Relaxed structures: Co5Pt3Ni6

The amount of Al in Co5Pt3Ni6 was varied, by putting it in place of one Ni atom (site 5 of 6) in cells of 56 and 14 atoms. In each cell the atoms and the lattice relaxed.

Al substituting for Ni (site 5 of 6) in Co5Pt3Ni6 (P3m1), 4.17% Al, spin-polarized, relaxed in r2SCAN:
{"group": "P3m1", "cell": {"a": 5.191, "c": 28.835}, "sites": [["Al", "1a", 0, 0, 0.7406], ["Co", "1a", 0, 0, 0.3333], ["Co", "1a", 0, 0, 0.4678], ["Co", "1a", 0, 0, 0.6041], ["Co", "1c", "2/3", "1/3", 0.6708], ["Co", "1c", "2/3", "1/3", 0.8088], ["Co", "3d", 0.168, 0.336, 0.6698], ["Co", "3d", 0.1686, 0.3372, 0.81], ["Co", "3d", 0.5, 0, 0.4678], ["Co", "3d", 0.5, 0.0001, 0.3332], ["Co", "3d", 0.5005, 0.0009, 0.6042], ["Ni", "1a", 0, 0, 0.1805], ["Ni", "1c", "2/3", "1/3", 0.1153], ["Ni", "1c", "2/3", "1/3", 0.4005], ["Ni", "1c", "2/3", "1/3", 0.5355], ["Ni", "1c", "2/3", "1/3", 0.9617], ["Ni", "3d", 0.1656, 0.3313, 0.1147], ["Ni", "3d", 0.1666, 0.3332, 0.9616], ["Ni", "3d", 0.1668, 0.3336, 0.4005], ["Ni", "3d", 0.1668, 0.3337, 0.5355], ["Ni", "3d", 0.5003, 0.0007, 0.7403], ["Ni", "3d", 0.5009, 0.0018, 0.1808], ["Pt", "1a", 0, 0, 0.0384], ["Pt", "1a", 0, 0, 0.885], ["Pt", "1c", "2/3", "1/3", 0.2583], ["Pt", "3d", 0.1667, 0.3333, 0.258], ["Pt", "3d", 0.5, 0, 0.0379], ["Pt", "3d", 0.5001, 0.0002, 0.8855]]}

Al substituting for Ni (site 5 of 6) in Co5Pt3Ni6 (P3m1), 4.17% Al, spin-polarized, relaxed in PBEsol:
{"group": "P3m1", "cell": {"a": 5.166, "c": 28.514}, "sites": [["Al", "1a", 0, 0, 0.7408], ["Co", "1a", 0, 0, 0.3333], ["Co", "1a", 0, 0, 0.4685], ["Co", "1a", 0, 0, 0.6048], ["Co", "1c", "2/3", "1/3", 0.6712], ["Co", "1c", "2/3", "1/3", 0.8088], ["Co", "3d", 0.0001, 0.5, 0.4684], ["Co", "3d", 0.1684, 0.3369, 0.6705], ["Co", "3d", 0.1693, 0.3386, 0.8099], ["Co", "3d", 0.5, 0, 0.3333], ["Co", "3d", 0.5004, 0.0009, 0.6044], ["Ni", "1a", 0, 0, 0.181], ["Ni", "1c", "2/3", "1/3", 0.1137], ["Ni", "1c", "2/3", "1/3", 0.4007], ["Ni", "1c", "2/3", "1/3", 0.5362], ["Ni", "1c", "2/3", "1/3", 0.9615], ["Ni", "3d", 0, 0.5, 0.181], ["Ni", "3d", 0.1665, 0.3329, 0.9612], ["Ni", "3d", 0.1666, 0.3333, 0.1137], ["Ni", "3d", 0.1667, 0.3333, 0.4007], ["Ni", "3d", 0.1667, 0.3333, 0.5363], ["Ni", "3d", 0.501, 0.0019, 0.7406], ["Pt", "1a", 0, 0, 0.0374], ["Pt", "1a", 0, 0, 0.8844], ["Pt", "1c", "2/3", "1/3", 0.2577], ["Pt", "3d", 0, 0.5, 0.0373], ["Pt", "3d", 0.1667, 0.3334, 0.2577], ["Pt", "3d", 0.5001, 0.0002, 0.8851]]}

Al substituting for Ni (site 5 of 6) in Co5Pt3Ni6 (P3m1), 16.7% Al, spin-polarized, relaxed in r2SCAN:
14
Lattice="2.6164 0 0 -1.3082 2.2659 0 0 0 28.7311" pbc="T T T"
Pt 0 1.511 1.106
Ni 1.308 0.755 3.315
Ni 0 1.511 5.198
Pt 1.308 0.755 7.42
Co 0 1.511 9.578
Ni 1.308 0.755 11.506
Co 0 1.511 13.431
Ni 1.308 0.755 15.372
Co 0 1.511 17.343
Co 1.308 0.755 19.241
Al 0 1.511 21.28
Co 1.308 0.755 23.252
Pt 0 1.511 25.441
Ni 1.308 0.755 27.635

Al substituting for Ni (site 5 of 6) in Co5Pt3Ni6 (P3m1), 16.7% Al, spin-polarized, relaxed in PBEsol:
14
Lattice="2.6031 0 0 -1.3016 2.2544 0 0 0 28.3488" pbc="T T T"
Pt 0 1.503 1.057
Ni 1.302 0.751 3.225
Ni 0 1.503 5.129
Pt 1.302 0.751 7.307
Co 0 1.503 9.453
Ni 1.302 0.751 11.366
Co 0 1.503 13.286
Ni 1.302 0.751 15.213
Co 0 1.503 17.135
Co 1.302 0.751 19.018
Al 0 1.503 20.996
Co 1.302 0.751 22.935
Pt 0 1.503 25.075
Ni 1.302 0.751 27.246
